Relaxed structures: Ni3Fe

In Ni3Fe, one Fe atom in 8 was replaced by Nb or Pd. All runs used one cell of 32 atoms, in which the atoms and the lattice relaxed.

Nb substituting for Fe in Ni3Fe (Pm-3m), 1 in 8, spin-polarized, relaxed in r2SCAN:
{"group": "Pm-3m", "cell": {"a": 7.066}, "sites": [["Fe", "1b", 0.5, 0.5, 0.5], ["Fe", "3c", 0, 0.5, 0.5], ["Fe", "3d", 0, 0, 0.5], ["Nb", "1a", 0, 0, 0], ["Ni", "12i", 0, 0.2542, 0.2542], ["Ni", "12j", 0.251, 0.251, 0.5]]}

Nb substituting for Fe in Ni3Fe (Pm-3m), 1 in 8, spin-polarized, relaxed in PBEsol:
{"group": "Pm-3m", "cell": {"a": 7.017}, "sites": [["Fe", "1b", 0.5, 0.5, 0.5], ["Fe", "3c", 0, 0.5, 0.5], ["Fe", "3d", 0, 0, 0.5], ["Nb", "1a", 0, 0, 0], ["Ni", "12i", 0, 0.2542, 0.2542], ["Ni", "12j", 0.251, 0.251, 0.5]]}

Nb substituting for Fe in Ni3Fe (Pm-3m), 1 in 8, spin-polarized, relaxed in r2SCAN+rVV10:
{"group": "Pm-3m", "cell": {"a": 7.042}, "sites": [["Fe", "1b", 0.5, 0.5, 0.5], ["Fe", "3c", 0, 0.5, 0.5], ["Fe", "3d", 0, 0, 0.5], ["Nb", "1a", 0, 0, 0], ["Ni", "12i", 0, 0.2543, 0.2543], ["Ni", "12j", 0.251, 0.251, 0.5]]}

Pd substituting for Fe in Ni3Fe (Pm-3m), 1 in 8, spin-polarized, relaxed in r2SCAN:
{"group": "Pm-3m", "cell": {"a": 7.052}, "sites": [["Fe", "1b", 0.5, 0.5, 0.5], ["Fe", "3c", 0, 0.5, 0.5], ["Fe", "3d", 0, 0, 0.5], ["Ni", "12i", 0, 0.2546, 0.2546], ["Ni", "12j", 0.251, 0.251, 0.5], ["Pd", "1a", 0, 0, 0]]}

Pd substituting for Fe in Ni3Fe (Pm-3m), 1 in 8, spin-polarized, relaxed in PBEsol:
{"group": "Pm-3m", "cell": {"a": 6.999}, "sites": [["Fe", "1b", 0.5, 0.5, 0.5], ["Fe", "3c", 0, 0.5, 0.5], ["Fe", "3d", 0, 0, 0.5], ["Ni", "12i", 0, 0.2549, 0.2549], ["Ni", "12j", 0.251, 0.251, 0.5], ["Pd", "1a", 0, 0, 0]]}

Pd substituting for Fe in Ni3Fe (Pm-3m), 1 in 8, spin-polarized, relaxed in r2SCAN+rVV10:
{"group": "Pm-3m", "cell": {"a": 7.028}, "sites": [["Fe", "1b", 0.5, 0.5, 0.5], ["Fe", "3c", 0, 0.5, 0.5], ["Fe", "3d", 0, 0, 0.5], ["Ni", "12i", 0, 0.2545, 0.2545], ["Ni", "12j", 0.251, 0.251, 0.5], ["Pd", "1a", 0, 0, 0]]}
